Crystal record: Pd2SiGe2 (R3m)

Pd2SiGe2 was built from Sn2SiGe2 (R3m; itself made from Sn by substitution) by replacing Sn by Pd.

r2SCAN: meta-GGA DFT (VASP), gave the structure
PBEsol: plane-wave DFT (VASP), relaxed for itself
PET-OMat-S: machine-learned potential, relaxed for itself

Computing times, on virtual CPUs of a shared Intel Xeon server
Method | k-points | One run
r2SCAN (VASP) | 9×9×9 | 6 min on 8 CPUs
PBEsol (VASP) | 9×9×9 | 3.6 min on 4 CPUs
TASK (VASP) | 9×9×9 | 6.5 min on 4 CPUs
PET-OMat-S | n/a | under 1 s on 1 CPU
One run is the wall time to compute the 10-atom cell from scratch, at fixed geometry with those k-points, plus any analysis of its bands, orbitals and charges, which differs between methods.

An atom moved by 0.9 Å as the cell relaxed, so its bonds may not be those that it was built with. A machine-learned potential finds that this structure, once disturbed, distorts and gains at least 286 meV per atom. The density of states is a broadened average over interpolated bands, and can be 20% or more from the value at the Fermi level itself.

Property | Method and value
Formation energy (eV/atom) | r2SCAN gives 0.145, PBEsol gives 0.153, PET-OMat-S gives 0.120
Volume per atom (Å³) | r2SCAN gives 20.68, PBEsol gives 20.29, PET-OMat-S gives 21.22
Density of states at E_F (states/eV per atom) | r2SCAN gives 0.31, PBEsol gives 0.38

It has no band gap in r2SCAN.

At 0 K, PET-OMat-S finds a vibration that is very soft or unstable. In r2SCAN it is unstable against its elements.

The crystal is trigonal (R3m). Its primitive cell in JSON:
{"lattice_angstrom": [[-1.9708, -3.4135, 0.0], [3.9416, 0.0, 0.0], [0.0, 2.2757, 15.3676]], "species": ["Si", "Si", "Ge", "Ge", "Ge", "Ge", "Pd", "Pd", "Pd", "Pd"], "fractional": [[0.4253, 0.7127, 0.138], [0.6952, 0.8476, 0.5428], [0.1813, 0.0906, 0.2719], [0.8884, 0.4442, 0.3326], [0.995, 0.4975, 0.4926], [0.8001, 0.9001, 0.7002], [0.0716, 0.0358, 0.1075], [0.5022, 0.2511, 0.7533], [0.6117, 0.3059, 0.9176], [0.3291, 0.6645, 0.9936]]}